Relaxed structures: BiVO4

In BiVO4, a fraction x of the Bi atoms was replaced by Sc. Every composition used one cell of 12 atoms with 2 of these sites, and the atoms and the lattice relaxed.

BiVO4 (I41/amd), relaxed in SG4 (VASP):
{"group": "I4_1/amd", "origin": 2, "cell": {"a": 7.312, "c": 6.407}, "sites": [["Bi", "4b", 0, 0.25, 0.375], ["O", "16h", 0, 0.0688, 0.7047], ["V", "4a", 0, 0.25, 0.875]]}

ScBiV2O8 (I-4m2), relaxed in PBEsol (VASP):
{"group": "I-4m2", "cell": {"a": 7.064, "c": 6.227}, "sites": [["Bi", "2a", 0, 0, 0], ["O", "8i", 0, 0.194, 0.3327], ["O", "8i", 0, 0.3217, 0.9351], ["Sc", "2c", 0, 0.5, 0.25], ["V", "2b", 0, 0, 0.5], ["V", "2d", 0, 0.5, 0.75]]}

ScBiV2O8 (I-4m2), relaxed in SG4 (VASP):
{"group": "I-4m2", "cell": {"a": 7.072, "c": 6.224}, "sites": [["Bi", "2a", 0, 0, 0], ["O", "8i", 0, 0.1936, 0.3327], ["O", "8i", 0, 0.3218, 0.935], ["Sc", "2c", 0, 0.5, 0.25], ["V", "2b", 0, 0, 0.5], ["V", "2d", 0, 0.5, 0.75]]}
